Relaxed structures: Ba2LaNbO6

In Ba2LaNbO6, one O atom in 24 (5-fold site) was replaced by H or As. All runs used one cell of 40 atoms, in which the atoms and the lattice relaxed.

Ba2LaNbO6 (C2/m), relaxed in r2SCAN+rVV10:
{"group": "C2/m", "cell": {"a": 10.493, "b": 6.067, "c": 6.158, "beta": 125.17}, "sites": [["Ba", "4i", 0.2478, 0, 0.741], ["La", "2a", 0, 0, 0], ["Nb", "2d", 0, 0.5, 0.5], ["O", "4i", 0.2265, 0.5, 0.8003], ["O", "8j", 0.0409, 0.2683, 0.3159]]}

H substituting for O (5-fold site) in Ba2LaNbO6 (C2/m), 1 in 24, relaxed in r2SCAN:
40
Lattice="-3.5397 6.0971 5.0504 -3.5397 -6.0971 5.0504 10.5299 0 0.0138" pbc="T T T"
La 10.491 0 0.02
H 2.219 0 1.005
Ba 7 0 1.29
O -0.691 -1.636 1.571
O 4.489 -1.395 1.554
O 4.489 1.395 1.554
O -0.691 1.636 1.571
Nb -1.76 -3.048 2.528
Nb -1.76 3.048 2.528
Nb 3.555 0 2.63
O 2.336 -1.388 3.361
O 2.336 1.388 3.361
O 7.662 -1.63 3.458
O 7.662 1.63 3.458
Ba -0.045 0 3.745
Ba 5.276 -3.095 3.756
Ba 5.276 3.095 3.756
O -0.433 -3.021 4.031
O -0.433 3.021 4.031
O 4.786 0 4.08
La 1.73 -3.026 5.046
La -3.521 0 5.048
La 1.73 3.026 5.046
O 3.883 -3.007 6.088
O -1.396 0 6.103
O 3.883 3.007 6.088
Ba -1.793 -2.995 6.359
Ba -1.793 2.995 6.359
Ba 3.483 0 6.474
O -4.23 -1.622 6.645
O 1.039 -1.414 6.645
O 1.039 1.414 6.645
O -4.23 1.622 6.645
Nb -0.035 0 7.58
O 4.177 -1.63 8.584
O -1.093 -1.415 8.552
O -1.093 1.415 8.552
O 4.177 1.63 8.584
Ba -3.498 0 8.754
O 1.337 0 9.09

H substituting for O (5-fold site) in Ba2LaNbO6 (C2/m), 1 in 24, relaxed in PBEsol:
40
Lattice="-3.5052 6.044 5.0235 -3.5052 -6.044 5.0235 10.4309 0 0.0162" pbc="T T T"
La 10.392 0 0.021
H 2.216 0 0.986
Ba 6.926 0 1.295
O -0.659 -1.615 1.576
O 4.466 -1.39 1.56
O 4.466 1.39 1.56
O -0.659 1.615 1.576
Nb -1.743 -3.021 2.513
Nb -1.743 3.021 2.513
Nb 3.522 0 2.623
O 2.292 -1.382 3.331
O 2.292 1.382 3.331
O 7.565 -1.607 3.422
O 7.565 1.607 3.422
Ba 5.23 -3.068 3.727
Ba -0.042 0 3.709
Ba 5.23 3.068 3.727
O -0.444 -2.989 4.035
O -0.444 2.989 4.035
O 4.731 0 4.09
La 1.714 -2.997 5.02
La -3.483 0 5.021
La 1.714 2.997 5.02
O 3.864 -2.98 6.03
O -1.361 0 6.042
O 3.864 2.98 6.03
Ba -1.777 -2.972 6.335
Ba -1.777 2.972 6.335
Ba 3.45 0 6.449
O -4.163 -1.6 6.627
O 1.059 -1.409 6.631
O 1.059 1.409 6.631
O -4.163 1.6 6.627
Nb -0.034 0 7.541
O 4.116 -1.611 8.527
O -1.107 -1.41 8.489
O -1.107 1.41 8.489
O 4.116 1.611 8.527
Ba -3.462 0 8.703
O 1.306 0 9.072

H substituting for O (5-fold site) in Ba2LaNbO6 (C2/m), 1 in 24, relaxed in r2SCAN+rVV10:
40
Lattice="-3.5332 6.0739 5.0389 -3.5332 -6.0739 5.0389 10.4926 0 0.0011" pbc="T T T"
La 10.464 0 0.015
H 2.22 0 0.991
Ba 6.972 0 1.271
O 4.473 -1.392 1.543
O 4.473 1.392 1.543
O -0.688 -1.628 1.569
O -0.688 1.628 1.569
Nb -1.758 -3.037 2.522
Nb -1.758 3.037 2.522
Nb 3.534 0 2.613
O 2.314 -1.384 3.339
O 2.314 1.384 3.339
O 7.625 -1.621 3.433
O 7.625 1.621 3.433
Ba 5.251 -3.082 3.739
Ba -0.056 0 3.739
Ba 5.251 3.082 3.739
O -0.438 -3.006 4.027
O -0.438 3.006 4.027
O 4.757 0 4.07
La 1.717 -3.012 5.026
La -3.519 0 5.035
La 1.717 3.012 5.026
O 3.865 -2.988 6.057
O -1.398 0 6.083
O 3.865 2.988 6.057
Ba -1.794 -2.981 6.337
Ba -1.794 2.981 6.337
Ba 3.461 0 6.45
O -4.215 -1.613 6.634
O 1.032 -1.41 6.625
O 1.032 1.41 6.625
O -4.215 1.613 6.634
Nb -0.042 0 7.559
O -1.097 -1.412 8.528
O -1.097 1.412 8.528
O 4.151 -1.623 8.556
O 4.151 1.623 8.556
Ba -3.497 0 8.738
O 1.325 0 9.066

H substituting for O (5-fold site) in Ba2LaNbO6 (C2/m), 1 in 24, relaxed in HSE06:
40
Lattice="-3.5244 6.0841 5.0309 -3.5244 -6.0841 5.0309 10.4986 0 0.0236" pbc="T T T"
La 10.45 0 0.024
H 2.21 0 0.999
Ba 6.982 0 1.301
O -0.69 -1.633 1.566
O 4.479 -1.388 1.561
O 4.479 1.388 1.561
O -0.69 1.633 1.566
Nb -1.753 -3.042 2.518
Nb -1.753 3.042 2.518
Nb 3.553 0 2.631
O 2.338 -1.379 3.356
O 2.338 1.379 3.356
O 7.646 -1.629 3.454
O 7.646 1.629 3.454
Ba 5.268 -3.089 3.746
Ba -0.038 0 3.726
Ba 5.268 3.089 3.746
O -0.431 -3.017 4.014
O -0.431 3.017 4.014
O 4.775 0 4.07
La 1.727 -3.023 5.032
La -3.501 0 5.031
La 1.727 3.023 5.032
O 3.879 -2.999 6.076
O -1.381 0 6.083
O 3.879 2.999 6.076
Ba -1.785 -2.994 6.34
Ba -1.785 2.994 6.34
Ba 3.475 0 6.46
O -4.205 -1.625 6.62
O 1.042 -1.407 6.627
O 1.042 1.407 6.627
O -4.205 1.625 6.62
Nb -0.03 0 7.554
O -1.083 -1.409 8.519
O -1.083 1.409 8.519
O 4.17 -1.629 8.557
O 4.17 1.629 8.557
Ba -3.482 0 8.714
O 1.334 0 9.059

As substituting for O (5-fold site) in Ba2LaNbO6 (C2/m), 1 in 24, spin-polarized, relaxed in r2SCAN:
40
Lattice="-3.4344 6.0437 5.235 -3.4344 -6.0437 5.235 10.4888 0 0.2139" pbc="T T T"
As 2.508 0 0.916
O -0.724 -1.556 1.438
O -0.724 1.556 1.438
Ba 7.054 0 1.523
O 4.718 -1.405 2.211
O 4.718 1.405 2.211
Nb 3.723 0 3.249
O 7.774 -1.565 3.672
Ba 0.072 0 3.687
O 7.774 1.565 3.672
O -0.234 -2.952 3.809
O -0.234 2.952 3.809
O 2.512 -1.387 3.998
O 2.512 1.387 3.998
Ba 5.304 -3.062 4.178
Ba 5.304 3.062 4.178
O 4.954 0 4.678
La -3.281 0 5.138
La 1.658 -3.168 5.487
La 1.658 3.168 5.487
O 3.878 -3.125 6.455
O 3.878 3.125 6.455
O -4.123 -1.727 6.6
O -1.367 0 6.564
O -4.123 1.727 6.6
Ba 3.421 0 6.788
Ba -1.746 -2.985 6.984
Ba -1.746 2.985 6.984
O 1.017 -1.455 7.056
O 1.017 1.455 7.056
Nb 5.299 -3.054 7.936
Nb 5.299 3.054 7.936
Nb 0.06 0 8.004
Ba -3.433 0 8.541
O 4.312 -1.607 8.809
O 4.312 1.607 8.809
O -0.995 -1.383 9.04
O -0.995 1.383 9.04
O 1.471 0 9.434
La 3.542 0 10.491

As substituting for O (5-fold site) in Ba2LaNbO6 (C2/m), 1 in 24, spin-polarized, relaxed in PBEsol:
40
Lattice="-3.3989 5.9799 5.2357 -3.3989 -5.9799 5.2357 10.3512 0 0.1948" pbc="T T T"
As 2.572 0 0.874
O -0.686 -1.526 1.436
O -0.686 1.526 1.436
Ba 6.947 0 1.5
O 4.641 -1.405 2.231
O 4.641 1.405 2.231
Nb 3.646 0 3.272
O 7.658 -1.53 3.621
Ba 0.043 0 3.618
O 7.658 1.53 3.621
O -0.227 -2.927 3.783
O -0.227 2.927 3.783
O 2.421 -1.377 3.98
O 2.421 1.377 3.98
Ba 5.223 -3.046 4.169
Ba 5.223 3.046 4.169
O 4.87 0 4.698
La -3.23 0 5.129
La 1.58 -3.152 5.488
La 1.58 3.152 5.488
O 3.809 -3.104 6.415
O 3.809 3.104 6.415
O -4.067 -1.718 6.569
O -1.365 0 6.59
O -4.067 1.718 6.569
Ba 3.349 0 6.785
Ba -1.737 -2.975 7.038
Ba -1.737 2.975 7.038
O 1.02 -1.451 7.085
O 1.02 1.451 7.085
Nb 5.206 -3.023 7.892
Nb 5.206 3.023 7.892
Nb 0.053 0 8.018
Ba -3.406 0 8.498
O 4.24 -1.574 8.77
O 4.24 1.574 8.77
O -0.995 -1.38 9.055
O -0.995 1.38 9.055
O 1.451 0 9.464
La 3.523 0 10.479

As substituting for O (5-fold site) in Ba2LaNbO6 (C2/m), 1 in 24, spin-polarized, relaxed in r2SCAN+rVV10:
40
Lattice="-3.4214 6.0183 5.2229 -3.4214 -6.0183 5.2229 10.4352 0 0.2041" pbc="T T T"
As 2.534 0 0.891
O -0.71 -1.545 1.445
O -0.71 1.545 1.445
Ba 7.009 0 1.5
O 4.694 -1.403 2.211
O 4.694 1.403 2.211
Nb 3.693 0 3.246
O 7.721 -1.555 3.647
O 7.721 1.555 3.647
Ba 0.059 0 3.686
O -0.24 -2.942 3.81
O -0.24 2.942 3.81
O 2.48 -1.385 3.978
O 2.48 1.385 3.978
Ba 5.272 -3.054 4.165
Ba 5.272 3.054 4.165
O 4.918 0 4.676
La -3.267 0 5.118
La 1.623 -3.166 5.47
La 1.623 3.166 5.47
O 3.849 -3.112 6.43
O 3.849 3.112 6.43
O -1.359 0 6.538
O -4.106 -1.727 6.573
O -4.106 1.727 6.573
Ba 3.39 0 6.769
Ba -1.737 -2.978 6.961
O 1.015 -1.453 7.038
O 1.015 1.453 7.038
Ba -1.737 2.978 6.961
Nb 5.26 -3.042 7.904
Nb 5.26 3.042 7.904
Nb 0.059 0 7.983
Ba -3.424 0 8.499
O 4.286 -1.593 8.782
O 4.286 1.593 8.782
O -0.993 -1.38 9.015
O -0.993 1.38 9.015
O 1.464 0 9.413
La 3.531 0 10.467

As substituting for O (5-fold site) in Ba2LaNbO6 (C2/m), 1 in 24, spin-polarized, relaxed in HSE06:
40
Lattice="-3.4206 6.0262 5.2216 -3.4206 -6.0262 5.2216 10.4679 0 0.2271" pbc="T T T"
As 2.482 0 0.929
O -0.73 -1.552 1.423
O -0.73 1.552 1.423
Ba 7.049 0 1.546
O 4.703 -1.395 2.209
O 4.703 1.395 2.209
Nb 3.731 0 3.251
Ba 0.09 0 3.645
O 7.772 -1.562 3.677
O 7.772 1.562 3.677
O -0.23 -2.937 3.784
O -0.23 2.937 3.784
O 2.524 -1.378 4
O 2.524 1.378 4
Ba 5.297 -3.05 4.172
Ba 5.297 3.05 4.172
O 4.956 0 4.671
La -3.263 0 5.131
La 1.68 -3.15 5.485
La 1.68 3.15 5.485
O 3.881 -3.118 6.449
O 3.881 3.118 6.449
O -4.103 -1.717 6.594
O -1.366 0 6.569
O -4.103 1.717 6.594
Ba 3.426 0 6.782
Ba -1.741 -2.974 6.987
O 1.015 -1.446 7.048
O 1.015 1.446 7.048
Ba -1.741 2.974 6.987
Nb 5.303 -3.047 7.93
Nb 5.303 3.047 7.93
Nb 0.065 0 7.992
Ba -3.409 0 8.534
O 4.31 -1.611 8.791
O 4.31 1.611 8.791
O -0.986 -1.378 9.026
O -0.986 1.378 9.026
O 1.474 0 9.412
La 3.536 0 10.465
